Relaxed structures: Ga4AlAs5

One point defect at a time was put into Ga4AlAs5: Ga-on-Al antisite; As vacancy (site 1 of 3). The perfect cell has 50 atoms. Its lattice was held, and the atoms relaxed.

Ga4AlAs5 (I-4m2), relaxed in r2SCAN:
{"group": "I-4m2", "cell": {"a": 4.011, "c": 28.318}, "sites": [["Al", "2b", 0, 0, 0.5], ["As", "2d", 0, 0.5, 0.75], ["As", "4f", 0, 0.5, 0.1501], ["As", "4f", 0, 0.5, 0.55], ["Ga", "4e", 0, 0, 0.1001], ["Ga", "4e", 0, 0, 0.3]]}

Ga4AlAs5 (I-4m2), relaxed in PBEsol:
{"group": "I-4m2", "cell": {"a": 4.007, "c": 28.273}, "sites": [["Al", "2b", 0, 0, 0.5], ["As", "2d", 0, 0.5, 0.75], ["As", "4f", 0, 0.5, 0.1501], ["As", "4f", 0, 0.5, 0.5501], ["Ga", "4e", 0, 0, 0.1002], ["Ga", "4e", 0, 0, 0.2999]]}

A neutral Ga-on-Al antisite in Ga4AlAs5 (I-4m2), 50-atom cell, relaxed in r2SCAN:
{"group": "I-4", "cell": {"a": 8.969, "c": 28.318}, "sites": [["Al", "8g", 0.1001, 0.8, 0.2501], ["As", "2b", 0, 0, 0.5], ["As", "4e", 0, 0, 0.1], ["As", "4e", 0, 0, 0.3], ["As", "8g", 0.0998, 0.2999, 0.2], ["As", "8g", 0.1, 0.3, 0], ["As", "8g", 0.1, 0.3, 0.8], ["As", "8g", 0.1, 0.3, 0.5999], ["As", "8g", 0.1001, 0.3, 0.4001], ["Ga", "2d", 0, 0.5, 0.75], ["Ga", "4f", 0, 0.5, 0.1498], ["Ga", "4f", 0, 0.5, 0.55], ["Ga", "8g", 0.0998, 0.7998, 0.6499], ["Ga", "8g", 0.0999, 0.8, 0.45], ["Ga", "8g", 0.0999, 0.8, 0.05], ["Ga", "8g", 0.1, 0.7998, 0.8501]]}

A neutral Ga-on-Al antisite in Ga4AlAs5 (I-4m2), 50-atom cell, relaxed in PBEsol:
{"group": "I-4", "cell": {"a": 8.96, "c": 28.273}, "sites": [["Al", "8g", 0.1001, 0.8, 0.2501], ["As", "2b", 0, 0, 0.5], ["As", "4e", 0, 0, 0.0999], ["As", "4e", 0, 0, 0.3001], ["As", "8g", 0.0998, 0.2999, 0.1999], ["As", "8g", 0.0999, 0.3002, 0.8], ["As", "8g", 0.1, 0.3, 0], ["As", "8g", 0.1, 0.3, 0.5999], ["As", "8g", 0.1002, 0.3, 0.4001], ["Ga", "2d", 0, 0.5, 0.75], ["Ga", "4f", 0, 0.5, 0.1498], ["Ga", "4f", 0, 0.5, 0.5499], ["Ga", "8g", 0.0999, 0.7998, 0.6499], ["Ga", "8g", 0.0999, 0.8, 0.05], ["Ga", "8g", 0.0999, 0.8, 0.45], ["Ga", "8g", 0.1, 0.7998, 0.8501]]}

A neutral As vacancy (site 1 of 3) in Ga4AlAs5 (I-4m2), 50-atom cell, spin-polarized, relaxed in r2SCAN:
49
Lattice="-4.011 -8.022 0 8.022 -4.011 0 2.0055 -6.0165 14.1591" pbc="T T T"
Al -2.005 -6.016 0.004
Al 6.03 -5.972 0.01
Al 1.992 -2.05 0.01
Al 2.004 -9.807 0.171
Al 2.007 -6.237 0.171
As -2.054 -8.045 1.399
As 6.065 -7.999 1.399
As 2.016 -4.102 1.431
As 6.006 -3.92 1.431
Ga 0.113 -8.028 2.585
Ga 3.898 -8.016 2.585
Ga 3.992 -12.02 2.859
Ga 0.019 -4.024 2.859
Ga 4.011 -4.011 2.869
As 0.02 -9.971 4.186
As 3.988 -9.966 4.182
As 0.023 -6.078 4.182
As 3.991 -6.073 4.186
As 8.022 -6.016 4.25
Ga -1.987 -10.002 5.64
Ga 2.004 -10.016 5.632
Ga 6.016 -10.027 5.603
Ga 2.007 -6.028 5.632
Ga 5.998 -6.042 5.64
As 2.001 -12.032 7.051
As 6.018 -12.018 7.071
As 2.005 -8.022 7.081
As 6.015 -8.037 7.071
As 2.01 -4.012 7.051
Ga 0 -12.033 8.48
Ga 4.009 -12.031 8.489
Ga 0.006 -8.022 8.508
Ga 4.005 -8.022 8.508
Ga 8.024 -8.024 8.489
As 4.011 -14.038 9.909
As 0.011 -10.043 9.927
As 4.025 -10.027 9.941
As 8.008 -10.028 9.941
As 4 -6.001 9.927
Ga 2.002 -14.044 11.334
Ga 6.02 -14.033 11.334
Ga 2.025 -10.054 11.362
Ga 6.016 -10.027 11.405
Ga 1.986 -5.99 11.362
As 2.005 -8.022 12.746
As 5.975 -15.991 12.809
As 2.047 -12.086 12.809
As 5.984 -12.072 12.821
As 6.049 -7.983 12.821

A neutral As vacancy (site 1 of 3) in Ga4AlAs5 (I-4m2), 50-atom cell, spin-polarized, relaxed in PBEsol (doubtful):
49
Lattice="-4.007 -8.0141 0 8.0141 -4.007 0 2.0035 -6.0106 14.1366" pbc="T T T"
Al 6.015 -5.946 0.006
Al 1.999 -2.069 0.006
Al 2.016 -9.682 0.215
Al 1.991 -6.347 0.215
As -2.03 -8.045 1.394
As 6.037 -7.983 1.394
As 2.008 -4.143 1.409
As 6.006 -3.871 1.409
Ga 0.141 -8.009 2.581
Ga 3.866 -8.019 2.581
Ga 3.99 -12.008 2.844
Ga 0.017 -4.02 2.844
Ga 4.007 -4.007 2.842
As 0.025 -9.961 4.164
As 3.982 -9.959 4.172
As 0.025 -6.069 4.172
As 3.982 -6.067 4.164
As 8.014 -6.011 4.234
Ga -1.985 -9.986 5.624
Ga 1.999 -10.011 5.622
Ga 6.011 -10.018 5.596
Ga 2.008 -6.017 5.622
Ga 5.992 -6.042 5.624
As 1.998 -12.025 7.037
As 2.009 -4.003 7.037
As 6.012 -12.006 7.059
As 2.004 -8.014 7.064
As 6.009 -8.029 7.059
Ga 0 -12.021 8.467
Ga 4.004 -12.021 8.48
Ga 0.009 -8.014 8.496
Ga 3.998 -8.014 8.496
Ga 8.017 -8.015 8.48
As 4.007 -14.025 9.899
As 0.017 -10.034 9.912
As 4.027 -10.015 9.929
As 7.994 -10.021 9.929
As 3.99 -5.994 9.912
Ga 1.993 -14.034 11.32
Ga 6.022 -14.015 11.32
Ga 2.028 -10.047 11.348
Ga 1.979 -5.981 11.348
Ga 6.011 -10.018 11.406
As 2.004 -8.014 12.725
As 5.957 -15.97 12.792
As 2.057 -12.079 12.792
As 5.955 -12.065 12.814
As 6.066 -7.97 12.814
Al 0 -12.021 14.128
